Relaxed structures: CdGeP2

In CdGeP2, every Ge atom was replaced by Sn or Pb. Each began in the structure of CdGeP2, and the atoms and the lattice relaxed within its symmetry.

CdSnP2 (I-42d), relaxed in LDA (ABINIT):
{"group": "I-42d", "cell": {"a": 5.825, "c": 11.472}, "sites": [["Cd", "4a", 0, 0, 0], ["P", "8d", 0.2478, 0.75, 0.625], ["Sn", "4b", 0, 0, 0.5]]}

CdPbP2 (I-42d), relaxed in LDA (ABINIT):
{"group": "I-42d", "cell": {"a": 5.906, "c": 11.812}, "sites": [["Cd", "4a", 0, 0, 0], ["P", "8d", 0.2385, 0.75, 0.125], ["Pb", "4b", 0, 0, 0.5]]}

CdSnP2 (I-42d), held on the lattice of CdGeP2, relaxed in r2SCAN (VASP):
{"group": "I-42d", "cell": {"a": 5.761, "c": 10.831}, "sites": [["Cd", "4a", 0, 0, 0], ["P", "8d", 0.2449, 0.75, 0.625], ["Sn", "4b", 0, 0, 0.5]]}

CdSnP2 (I-42d), held on the lattice of CdGeP2, relaxed in PBEsol (VASP):
{"group": "I-42d", "cell": {"a": 5.718, "c": 10.844}, "sites": [["Cd", "4a", 0, 0, 0], ["P", "8d", 0.2479, 0.75, 0.625], ["Sn", "4b", 0, 0, 0.5]]}

CdSnP2 (I-42d), held on the lattice of CdGeP2, relaxed in LDA (ABINIT):
{"group": "I-42d", "cell": {"a": 5.652, "c": 10.772}, "sites": [["Cd", "4a", 0, 0, 0], ["P", "8d", 0.25, 0.75, 0.625], ["Sn", "4b", 0, 0, 0.5]]}
